Relaxed structures: CaFe2Si2

In CaFe2Si2, a fraction x of the Ca atoms was replaced by Eu. Every composition used one cell of 10 atoms with 2 of these sites, and the atoms and the lattice relaxed.

CaFe2Si2 (Fmmm), spin-polarized, relaxed in PBEsol:
{"group": "Fmmm", "cell": {"a": 5.489, "b": 5.49, "c": 9.85}, "sites": [["Ca", "4a", 0, 0, 0], ["Fe", "8f", 0.25, 0.25, 0.25], ["Si", "8i", 0, 0, 0.3677]]}

CaEuFe4Si4 (Cmmm), spin-polarized, relaxed in r2SCAN (doubtful):
{"group": "Cmmm", "cell": {"a": 5.474, "b": 10.585, "c": 5.48}, "sites": [["Ca", "2c", 0, 0.5, 0.5], ["Eu", "2a", 0, 0, 0], ["Fe", "8m", 0.25, 0.25, 0.2499], ["Si", "4i", 0, 0.381, 0], ["Si", "4j", 0, 0.1191, 0.5]]}

CaEuFe4Si4 (Cmmm), spin-polarized, relaxed in HSE06 (doubtful):
{"group": "Cmmm", "cell": {"a": 5.676, "b": 10.553, "c": 5.717}, "sites": [["Ca", "2c", 0, 0.5, 0.5], ["Eu", "2a", 0, 0, 0], ["Fe", "8m", 0.25, 0.25, 0.2658], ["Si", "4i", 0, 0.3807, 0], ["Si", "4j", 0, 0.1124, 0.5]]}

EuFe2Si2 (I4/mmm), spin-polarized, relaxed in PBEsol (doubtful):
{"group": "I4/mmm", "cell": {"a": 3.924, "c": 9.773}, "sites": [["Eu", "2a", 0, 0, 0], ["Fe", "4d", 0, 0.5, 0.25], ["Si", "4e", 0, 0, 0.3639]]}

EuFe2Si2 (started in I4/mmm), spin-polarized, relaxed in r2SCAN (doubtful):
{"group": "Fmmm", "cell": {"a": 5.511, "b": 5.512, "c": 10.62}, "sites": [["Eu", "4a", 0, 0, 0], ["Fe", "8f", 0.25, 0.25, 0.25], ["Si", "8i", 0, 0, 0.3809]]}
